Relaxed structures: Sn3PtS7Te

One point defect at a time was put into Sn3PtS7Te: S vacancy (site 2 of 3); Sn vacancy; S-on-Sn antisite. The perfect cell has 24 atoms. Its lattice was held, and the atoms relaxed.

A neutral S vacancy (site 2 of 3) in Sn3PtS7Te (R3m), 24-atom cell, relaxed in HSE06:
23
Lattice="-7.5749 0 0 3.7875 -6.5601 0 3.7875 -2.1867 11.7284" pbc="T T T"
Pt -3.791 -2.392 0.759
Te 3.784 -6.572 1.857
S -0.003 -6.93 2.066
S -2.08 -3.258 2.195
S 2.073 -3.258 2.195
Sn -3.791 -4.378 3.71
Sn -5.655 -1.132 3.656
Sn -1.927 -1.132 3.656
S -3.791 -2.178 5.123
S -2.095 -5.594 5.211
S 2.088 -5.594 5.211
S -0.003 -1.877 5.213
Pt 3.784 -6.507 6.627
Te -0.003 -3.898 7.742
S 2.07 -7.401 8.039
S 5.498 -7.401 8.039
S 3.784 -4.601 8.055
Sn -1.714 -5.348 9.338
Sn 1.708 -5.348 9.338
Sn -0.003 -1.935 9.981
S -0.003 -6.433 10.985
S -1.84 -3.753 11.186
S 1.833 -3.753 11.186

A neutral S vacancy (site 2 of 3) in Sn3PtS7Te (R3m), 24-atom cell, relaxed in PBEsol:
23
Lattice="-7.5179 0 0 3.7589 -6.5107 0 3.7589 -2.1702 11.7071" pbc="T T T"
Pt -3.762 -2.357 0.762
Te 3.756 -6.507 1.797
S -0.003 -6.844 2.048
S -2.041 -3.233 2.171
S 2.035 -3.233 2.171
Sn -5.614 -1.118 3.65
Sn -1.911 -1.118 3.65
Sn -3.762 -4.345 3.703
S -3.762 -2.169 5.149
S -2.056 -5.548 5.228
S 2.05 -5.548 5.228
S -0.003 -1.898 5.218
Pt 3.756 -6.475 6.616
Te -0.003 -3.857 7.696
S 2.032 -7.384 8.005
S 5.479 -7.384 8.005
S 3.756 -4.562 8.025
Sn -1.702 -5.32 9.333
Sn 1.695 -5.32 9.333
Sn -0.003 -1.908 9.954
S -0.003 -6.405 11.007
S -1.844 -3.691 11.18
S 1.838 -3.691 11.18

A neutral S vacancy (site 2 of 3) in Sn3PtS7Te (R3m), 24-atom cell, relaxed in r2SCAN:
23
Lattice="-7.5812 0 0 3.7906 -6.5655 0 3.7906 -2.1885 11.7868" pbc="T T T"
Pt -3.794 -2.385 0.762
Te 3.787 -6.575 1.858
S -0.003 -6.918 2.079
S -2.069 -3.264 2.203
S 2.063 -3.264 2.203
Sn -3.794 -4.382 3.728
Sn -5.659 -1.133 3.677
Sn -1.929 -1.133 3.677
S -2.083 -5.593 5.241
S 2.077 -5.593 5.241
S -3.794 -2.187 5.162
S -0.003 -1.895 5.241
Pt 3.787 -6.518 6.66
Te -0.003 -3.912 7.78
S 2.055 -7.422 8.072
S 5.519 -7.422 8.072
S 3.787 -4.598 8.096
Sn -1.721 -5.361 9.393
Sn 1.714 -5.361 9.393
Sn -0.003 -1.924 10.016
S -0.003 -6.449 11.049
S -1.844 -3.734 11.235
S 1.837 -3.734 11.235

A neutral Sn vacancy in Sn3PtS7Te (R3m), 24-atom cell, relaxed in HSE06:
23
Lattice="-7.5749 0 0 3.7875 -6.5601 0 3.7875 -2.1867 11.7284" pbc="T T T"
Pt -3.681 -2.125 0.637
Te 3.868 -6.513 1.797
S 2.203 -3.102 2.037
S 0.069 -6.783 2.083
S -2.053 -3.109 2.083
Sn -3.741 -4.31 3.626
Sn -5.603 -1.084 3.626
Sn -1.86 -1.074 3.622
S -3.741 -2.16 5.073
S -2.085 -5.577 5.178
S 2.125 -5.563 5.152
S 0.033 -1.938 5.152
Pt 3.786 -6.561 6.545
S 5.464 -7.689 7.856
S 3.648 -4.544 7.856
S 2.177 -7.49 8.035
Te -1.56 -5.274 9.174
Sn 3.957 -8.368 9.703
Sn 2.307 -5.509 9.703
S 0.169 -6.169 10.837
S -1.471 -3.33 10.837
S 1.785 -3.343 10.969
S 3.694 -6.614 11.332

A neutral Sn vacancy in Sn3PtS7Te (R3m), 24-atom cell, relaxed in PBEsol:
23
Lattice="-7.5179 0 0 3.7589 -6.5107 0 3.7589 -2.1702 11.7071" pbc="T T T"
Pt -3.674 -2.121 0.642
Te 3.836 -6.466 1.74
S 2.152 -3.098 2.03
S 0.057 -6.708 2.057
S -2.021 -3.107 2.057
Sn -3.71 -4.279 3.618
Sn -5.56 -1.073 3.618
Sn -1.842 -1.064 3.61
S -3.701 -2.137 5.101
S -2.035 -5.516 5.178
S 2.102 -5.501 5.17
S 0.046 -1.94 5.17
Pt 3.775 -6.501 6.528
S 5.473 -7.61 7.828
S 3.664 -4.477 7.828
S 2.148 -7.441 7.997
Te -1.585 -5.255 9.107
Sn 2.256 -5.468 9.684
Sn 0.151 -1.823 9.684
S 0.142 -6.175 10.859
S -1.518 -3.3 10.859
S 1.776 -3.315 10.99
S 3.73 -6.527 11.301

A neutral Sn vacancy in Sn3PtS7Te (R3m), 24-atom cell, relaxed in r2SCAN:
23
Lattice="-7.5812 0 0 3.7906 -6.5655 0 3.7906 -2.1885 11.7868" pbc="T T T"
Pt -3.689 -2.13 0.643
Te 3.87 -6.52 1.798
S 2.188 -3.114 2.05
S 0.065 -6.774 2.093
S -2.043 -3.122 2.093
Sn -3.744 -4.313 3.646
Sn -5.607 -1.086 3.646
Sn -1.863 -1.076 3.642
S -3.741 -2.16 5.113
S -2.07 -5.572 5.206
S 2.114 -5.559 5.186
S 0.034 -1.955 5.186
Pt 3.793 -6.564 6.575
S 5.49 -7.694 7.891
S 3.663 -4.529 7.891
S 2.168 -7.502 8.071
Te -1.564 -5.28 9.185
Sn 2.296 -5.512 9.75
Sn 0.165 -1.821 9.75
S 0.161 -6.197 10.903
S -1.496 -3.327 10.903
S 1.794 -3.341 11.03
S 3.724 -6.604 11.372

A neutral S-on-Sn antisite in Sn3PtS7Te (R3m), 24-atom cell, relaxed in HSE06:
24
Lattice="-7.5749 0 0 3.7875 -6.5601 0 3.7875 -2.1867 11.7284" pbc="T T T"
Pt -3.798 -2.193 0.776
Te 3.804 -6.551 1.863
S 0.004 -6.817 2.156
S 2.104 -3.159 2.179
S -2.115 -3.148 2.156
Sn -3.788 -4.342 3.704
Sn -5.654 -1.11 3.704
Sn -1.919 -1.108 3.706
S -3.776 -2.18 5.148
S -2.11 -5.591 5.204
S 2.094 -5.578 5.215
S 0.004 -1.958 5.215
Pt 3.79 -6.559 6.609
S 5.496 -7.577 7.948
S 3.761 -4.572 7.948
Te -0.146 -4.457 7.871
S 2.119 -7.523 7.998
Sn 2.129 -5.472 9.538
Sn 0.113 -1.98 9.538
S -1.574 -5.282 9.74
S -0.135 -6.232 10.999
S -1.677 -3.561 10.999
S 1.651 -3.42 11.068
S 3.41 -6.778 11.189

A neutral S-on-Sn antisite in Sn3PtS7Te (R3m), 24-atom cell, relaxed in PBEsol:
24
Lattice="-7.5179 0 0 3.7589 -6.5107 0 3.7589 -2.1702 11.7071" pbc="T T T"
Pt -3.799 -2.193 0.736
Te 3.742 -6.52 1.806
S -0.025 -6.75 2.119
S -2.1 -3.157 2.119
S 2.041 -3.162 2.143
Sn -3.769 -4.316 3.678
Sn -5.622 -1.106 3.678
Sn -1.916 -1.106 3.684
S -2.062 -5.531 5.208
S -3.751 -2.166 5.166
S 2.094 -5.525 5.272
S 0.021 -1.935 5.272
Pt 3.8 -6.487 6.632
Te -0.13 -4.416 7.753
S 2.106 -7.465 7.995
S 5.504 -7.414 8.04
S 3.849 -4.548 8.04
S -1.781 -5.369 9.492
Sn 2 -5.462 9.594
Sn 0.029 -2.048 9.594
S -0.09 -6.252 10.978
S -1.701 -3.463 10.978
S 3.662 -6.567 11.116
S 1.658 -3.383 11.097

A neutral S-on-Sn antisite in Sn3PtS7Te (R3m), 24-atom cell, relaxed in r2SCAN:
24
Lattice="-7.5812 0 0 3.7906 -6.5655 0 3.7906 -2.1885 11.7868" pbc="T T T"
Pt -3.809 -2.199 0.766
Te 3.8 -6.56 1.862
S -0.005 -6.812 2.161
S -2.111 -3.164 2.161
S 2.085 -3.173 2.182
Sn -3.794 -4.346 3.718
Sn -5.66 -1.113 3.718
Sn -1.926 -1.112 3.72
S -2.098 -5.589 5.233
S -3.78 -2.182 5.184
S 2.096 -5.576 5.258
S 0.009 -1.963 5.258
Pt 3.804 -6.558 6.657
Te -0.125 -4.449 7.87
S 5.517 -7.567 8.025
S 2.115 -7.533 8.047
S 3.787 -4.569 8.025
Sn 2.093 -5.488 9.614
Sn 0.084 -2.009 9.614
S -1.631 -5.318 9.698
S -0.123 -6.256 11.041
S -1.689 -3.544 11.041
S 1.666 -3.415 11.137
S 3.486 -6.741 11.239
